Crystal record: Ni9Cd3O16 (C2)

The starting structure is that of Mn9Zn3O16 (P-4m2), with Mn replaced by Ni, and Zn replaced by Cd.

VASP relaxed the atoms and the lattice in PBE+U, with PBE PAW potentials (O, Ni_pv, Cd), a 520 eV cutoff, Gaussian smearing of 0.05 eV, U = 6.2 eV on Ni d and 4×4×3 k-points along the computed cell's own vectors. r2SCAN was run once at that geometry, with no U, from the same starting spins. The spins are collinear and spin–orbit coupling is left out, so no moment has an orbital part. An atom's moment is the part within a sphere round it, so the atoms' moments needn't add up to the cell's. In a test, such moments on V to Ni lay typically 0.2 to 0.4 μB from measured ordered moments. In a test, a search of spin orders like the one below ended with antiparallel spins for three in four known antiferromagnets, and with parallel ones for seven in eight ferromagnets.

Computing times, on virtual CPUs of a shared Intel Xeon server
Method | k-points | Work | Runs | Total CPU time
PBE+U (VASP) | 4×4×3 | 1 cell of 28 atoms, relaxed | 29 | 71 h
r2SCAN (VASP) | 4×4×3 | 1 cell of 28 atoms, fixed geometry | 1 | 3.3 h
A total includes any relaxation, mostly from another method's geometry, and further runs for band edges, spin states, other properties or references, whose cells and meshes can differ.

In a metal, r2SCAN tends to overstate moments. The PBE+U formation energy is against the pure elements, each relaxed by the same method but with no U on Ni. It includes the fitted corrections of Wang et al. (2021) that the Materials Project uses: −0.687 eV for each O and −2.541 eV for each Ni. In a test on known compounds, such values lay typically 0.05 eV per atom from measured enthalpies, and over 0.18 in one case of ten. It doesn't show whether the crystal is stable against other compounds.

The crystal is monoclinic, C2 (No. 5), with a = 8.252 Å, b = 8.129 Å, c = 9.308 Å, β = 90.4°. These and the sites are of the conventional cell, and the computed one has 28 atoms.

Element | Site | Position | Spin moment in PBE+U (μB) | Spin moment in r2SCAN (μB)
O | 4c | 0.1029, 0.1097, 0.6054 | −0.13 | 0.03
O | 4c | 0.1077, 0.6074, 0.1028 | −0.11 | 0.04
O | 4c | 0.1421, 0.3677, 0.3646 | −0.09 | 0.07
O | 4c | 0.3584, 0.3565, 0.1508 | −0.12 | 0.02
O | 4c | 0.3651, 0.1350, 0.3707 | −0.08 | 0.10
O | 4c | 0.1465, 0.1398, 0.1520 | −0.12 | 0.02
O | 4c | 0.3928, 0.3934, 0.6027 | −0.13 | 0.03
O | 4c | 0.3948, 0.8889, 0.1040 | −0.11 | 0.04
Ni | 4c | 0.1290, 0.1277, 0.3809 | 1.30 | 0.95
Ni | 4c | 0.3773, 0.1226, 0.1276 | 1.27 | 0.95
Ni | 4c | 0.1263, 0.3738, 0.1278 | 1.28 | 0.93
Ni | 4c | 0.3763, 0.3743, 0.3793 | 1.27 | 0.90
Ni | 2b | 0, 0.4930, 1/2 | 1.79 | 1.63
Cd | 2a | 0, 0.0005, 0 | 0.00 | 0.01
Cd | 4c | 0.2483, 0.7508, 0.2513 | 0.00 | 0.01

Property | Method and value
Net spin moment of the 28-atom cell | PBE+U gives 10.00 μB, r2SCAN gives 9.98 μB
Formation energy | PBE+U gives −1.075 eV/atom
Volume | PBE+U gives 11.15 Å³ per atom

In PBE+U the state given has parallel spins, and no gap or one of under 0.1 eV. Its spins started with sizes of 1 μB on Ni. The crystal was first relaxed from a start with parallel spins, and two other patterns of signs were then tried at that geometry. The first state was taken further. The nearest other had antiparallel spins that don't cancel, with a net moment of 3.98 μB for this cell, and lay 39 meV per atom of Ni above it. An order that wasn't tried may lie lower. While the symmetry was kept, the lowest of these states had partly filled d levels and no gap. So it was relaxed again with no symmetry, which lets the d orbitals fill otherwise. That lowered it by 8 meV per atom, and gave the structure and values here. The orders weren't compared again. Any distortions of under 0.02 Å were then averaged out. The crystal started in the space group P-4m2 and ended in C2. That change may belong to this one state at 0 K, and need not be seen in a sample.